Cu2ZnGaTe4 (Ama2)

This crystal was derived from Cu2ZnGaTe4 (I-42m) by rearranging the Cu and Ga atoms into a pattern of space group Ama2.

We optimised the atoms and lattice with plane-wave r2SCAN in our DFT code, keeping the symmetry. We then ran the hybrid HSE06 (our DFT code) on the result. For comparison we relaxed it with PBEsol (our DFT code) and the machine-learned potential MACE-MPA-0.

Computing times, on virtual CPUs of a shared AMD EPYC server
Method | k-points | One run
r2SCAN (our DFT code) | 5×5×4 | 3.9 min on 2 CPUs
r2SCAN (VASP) | 5×5×4 | not given
PBEsol (our DFT code) | 5×5×4 | 2.5 min on 1 CPU
v2-sregTM (VASP) | 5×5×4 | not given
r2SCAN+SOC (our DFT code) | 5×5×4 | 2.2 min on 8 CPUs
HSE06 (our DFT code) | 5×5×4 | 1.9 min on 12 CPUs
MACE-MPA-0 | n/a | under 1 s on 1 CPU
One run is the wall time to compute the 16-atom cell from scratch, at fixed geometry with those k-points, plus any analysis of its bands, orbitals and charges, which differs between methods.

HSE06 tends to make a metal's bands too wide and its moments too large, so a GGA is often nearer to measurement. The density of states is a broadened average over interpolated bands, and can be 20% or more from the value at the Fermi level itself.

data_Cu2ZnGaTe4
_symmetry_space_group_name_H-M 'Ama2'
_symmetry_Int_Tables_number 40
_cell_length_a 8.439
_cell_length_b 8.522
_cell_length_c 12.007
_cell_angle_alpha 90
_cell_angle_beta 90
_cell_angle_gamma 90
loop_
_atom_site_label
_atom_site_fract_x
_atom_site_fract_y
_atom_site_fract_z
Cu1 0 0 0.0047
Ga1 0 0 0.4929
Zn1 0.75 0.2345 0.2497
Cu2 0.25 0.2429 0.2507
Te1 0.25 0.0089 0.1217
Te2 0.25 0.4961 0.1304
Te3 0.0055 0.259 0.3749

Property | r2SCAN | HSE06 | PBEsol | MACE-MPA-0
Formation energy (eV/atom) | −0.321 | n/a | −0.209 | −0.283
Volume per atom (Å³) | 26.99 | n/a | 26.32 | 28.22
Bulk modulus (GPa) | n/a | n/a | 57 | 45
Density of states within 0.4 eV of E_F (states/eV per atom) | 0.32 | 0.27 | 0.32 | n/a
Shear modulus (GPa) | n/a | n/a | 21 | 18
Debye temperature from elasticity (K) | n/a | n/a | 206 | 194

It has no band gap in r2SCAN, and the states at the Fermi level are mainly Te p and Cu d. It has none in HSE06 either.

At 0 K, PBEsol finds no imaginary vibration at the zone centre. In r2SCAN another ordering, of space group C2, lies 7 meV/atom lower.